Trigonal YIn2GaO6 from first principles

YIn2GaO6 was derived from ScIn2GaO6 (R3; itself made from In2O3 by substitution) by replacing Sc by Y.

Method
PBE: plane-wave DFT, gave the structure
r2SCANh: hybrid DFT, at the PBE geometry
MACE-MPA-0: machine-learned potential, relaxed for itself

Computing times, on virtual CPUs of a shared Intel Xeon (Granite Rapids) server
Method | k-points | One run
PBE | 6×6×6 | 58 s on 1 CPU
r2SCAN | 6×6×6 | 49 s on 1 CPU
r2SCANh | 4×4×4 | 5.4 min on 1 CPU
MACE-MPA-0 | n/a | under 1 s on 1 CPU
One run is the wall time to compute the 10-atom cell from scratch, at fixed geometry with those k-points, plus any analysis of its bands, orbitals and charges, which differs between methods.

In PBE, the valence edge lies off the points of symmetry and was only roughly located, which at times puts the hole mass 10% or more off.

Structure
The crystal is trigonal (R3). Its primitive cell in POSCAR format:
YIn2GaO6
1.0
2.7489 1.5871 4.852
-2.7489 1.5871 4.852
0 -3.1742 4.852
O Y Ga In
6 1 1 2
Direct
0.0293 0.754 0.4521
0.754 0.4521 0.0293
0.4521 0.0293 0.754
0.9271 0.2943 0.5328
0.5328 0.9271 0.2943
0.2943 0.5328 0.9271
0.865 0.865 0.865
0.6475 0.6475 0.6475
0.3564 0.3564 0.3564
0.1415 0.1415 0.1415

Y has 6 O at 2.23 to 2.36 Å; In has 6 O at 2.14 to 2.32 Å; Ga has 6 O at 1.98 to 2.13 Å.

Properties
Property | Method and value
Band gap (eV) | PBE gives 2.02, r2SCANh gives 3.37
Formation energy (eV/atom) | PBE gives −2.064, MACE-MPA-0 gives −2.243
Volume per atom (Å³) | PBE gives 12.70, MACE-MPA-0 gives 12.74
Bulk modulus (GPa) | PBE gives 147, MACE-MPA-0 gives 146
Harmonic-mean electron mass (m_e) | PBE gives 0.250
Harmonic-mean hole mass (m_e) | PBE gives 1.93

In PBE the gap is indirect; the valence edge is mainly O p; the conduction edge is mainly In s and O s.

Stability
At 0 K, PBE finds no imaginary vibration at the zone centre.